Relaxed structures: BaMgCu

In BaMgCu, a fraction x of the Cu atoms was replaced by Ag. Every composition used one cell of 12 atoms with 4 of these sites, and the atoms and the lattice relaxed.

BaMgCu (P4/nmm), relaxed in r2SCAN:
{"group": "P4/nmm", "origin": 2, "cell": {"a": 4.399, "c": 9.407}, "sites": [["Ba", "2c", 0.25, 0.25, 0.6799], ["Cu", "2c", 0.25, 0.25, 0.173], ["Mg", "2a", 0.25, 0.75, 0]]}

BaMgCu (P4/nmm), relaxed in PBEsol:
{"group": "P4/nmm", "origin": 2, "cell": {"a": 4.376, "c": 8.828}, "sites": [["Ba", "2c", 0.25, 0.25, 0.6698], ["Cu", "2c", 0.25, 0.25, 0.1866], ["Mg", "2a", 0.25, 0.75, 0]]}

BaMgCu (P4/nmm), relaxed in HSE06:
{"group": "P4/nmm", "origin": 2, "cell": {"a": 4.484, "c": 9.384}, "sites": [["Ba", "2c", 0.25, 0.25, 0.6791], ["Cu", "2c", 0.25, 0.25, 0.1741], ["Mg", "2a", 0.25, 0.75, 0]]}

BaMgCu (P4/nmm), relaxed in HSE12s:
{"group": "P4/nmm", "origin": 2, "cell": {"a": 4.511, "c": 9.393}, "sites": [["Ba", "2c", 0.25, 0.25, 0.6787], ["Cu", "2c", 0.25, 0.25, 0.1741], ["Mg", "2a", 0.25, 0.75, 0]]}

Ba4Mg4Cu3Ag (I4mm), relaxed in PBEsol:
{"group": "I4mm", "cell": {"a": 6.287, "c": 17.42}, "sites": [["Ag", "2a", 0, 0, 0.1524], ["Ba", "2a", 0, 0, 0.4146], ["Ba", "2a", 0, 0, 0.9167], ["Ba", "4b", 0, 0.5, 0.0828], ["Cu", "2a", 0, 0, 0.6559], ["Cu", "4b", 0, 0.5, 0.3443], ["Mg", "8c", 0.2463, 0.2463, 0.7516]]}

Ba4Mg4Cu3Ag (I4mm), relaxed in HSE12s:
{"group": "I4mm", "cell": {"a": 6.481, "c": 18.395}, "sites": [["Ag", "2a", 0, 0, 0.1577], ["Ba", "2a", 0, 0, 0.4104], ["Ba", "2a", 0, 0, 0.9135], ["Ba", "4b", 0, 0.5, 0.0872], ["Cu", "2a", 0, 0, 0.6612], ["Cu", "4b", 0, 0.5, 0.3386], ["Mg", "8c", 0.2462, 0.2462, 0.7514]]}

Ba2Mg2CuAg (Imma), relaxed in PBEsol:
{"group": "Imma", "cell": {"a": 6.374, "b": 6.388, "c": 17.212}, "sites": [["Ag", "4e", 0, 0.25, 0.3484], ["Ba", "4e", 0, 0.25, 0.0835], ["Ba", "4e", 0, 0.25, 0.5814], ["Cu", "4e", 0, 0.25, 0.845], ["Mg", "8g", 0.25, 0.008, 0.75]]}

Ba2Mg2CuAg (Imma), relaxed in HSE06:
{"group": "Imma", "cell": {"a": 6.546, "b": 6.569, "c": 17.944}, "sites": [["Ag", "4e", 0, 0.25, 0.3442], ["Ba", "4e", 0, 0.25, 0.0876], ["Ba", "4e", 0, 0.25, 0.5844], ["Cu", "4e", 0, 0.25, 0.8403], ["Mg", "8g", 0.25, 0.0084, 0.75]]}

Ba2Mg2CuAg (Imma), relaxed in HSE12s:
{"group": "Imma", "cell": {"a": 6.657, "b": 6.674, "c": 17.51}, "sites": [["Ag", "4e", 0, 0.25, 0.3448], ["Ba", "4e", 0, 0.25, 0.087], ["Ba", "4e", 0, 0.25, 0.5835], ["Cu", "4e", 0, 0.25, 0.8412], ["Mg", "8g", 0.25, 0.0085, 0.75]]}

Ba4Mg4CuAg3 (I4mm), relaxed in PBEsol:
{"group": "I4mm", "cell": {"a": 6.464, "c": 17.051}, "sites": [["Ag", "2a", 0, 0, 0.3489], ["Ag", "4b", 0, 0.5, 0.1506], ["Ba", "2a", 0, 0, 0.082], ["Ba", "2a", 0, 0, 0.5797], ["Ba", "4b", 0, 0.5, 0.418], ["Cu", "2a", 0, 0, 0.8456], ["Mg", "8c", 0.2456, 0.2456, 0.7517]]}

Ba4Mg4CuAg3 (I4mm), relaxed in HSE12s:
{"group": "I4mm", "cell": {"a": 6.746, "c": 17.294}, "sites": [["Ag", "2a", 0, 0, 0.3449], ["Ag", "4b", 0, 0.5, 0.1536], ["Ba", "2a", 0, 0, 0.0859], ["Ba", "2a", 0, 0, 0.5824], ["Ba", "4b", 0, 0.5, 0.4158], ["Cu", "2a", 0, 0, 0.8416], ["Mg", "8c", 0.2454, 0.2454, 0.7516]]}

BaMgAg (P4/nmm), relaxed in r2SCAN:
{"group": "P4/nmm", "origin": 2, "cell": {"a": 4.668, "c": 8.794}, "sites": [["Ag", "2c", 0.25, 0.25, 0.193], ["Ba", "2c", 0.25, 0.25, 0.6666], ["Mg", "2a", 0.25, 0.75, 0]]}

BaMgAg (P4/nmm), relaxed in PBEsol:
{"group": "P4/nmm", "origin": 2, "cell": {"a": 4.638, "c": 8.419}, "sites": [["Ag", "2c", 0.25, 0.25, 0.1999], ["Ba", "2c", 0.25, 0.25, 0.661], ["Mg", "2a", 0.25, 0.75, 0]]}

BaMgAg (P4/nmm), relaxed in HSE12s:
{"group": "P4/nmm", "origin": 2, "cell": {"a": 4.82, "c": 8.576}, "sites": [["Ag", "2c", 0.25, 0.25, 0.1929], ["Ba", "2c", 0.25, 0.25, 0.6668], ["Mg", "2a", 0.25, 0.75, 0]]}
